Relaxed structures: LiGe2C4

In LiGe2C4, every Ge atom was replaced by Si, Sn or Pb. Each began in the structure of LiGe2C4, and the atoms and the lattice relaxed within its symmetry.

LiSi2C4 (Amm2), held on the lattice of LiGe2C4, relaxed in PBE (GPAW):
{"group": "Amm2", "cell": {"a": 3.574, "b": 4.816, "c": 10.318}, "sites": [["C", "4e", 0.5, 0.1548, 0.5284], ["C", "4e", 0.5, 0.1557, 0.1338], ["Li", "2a", 0, 0, 0.0178], ["Si", "4e", 0.5, 0.2434, 0.8288]]}
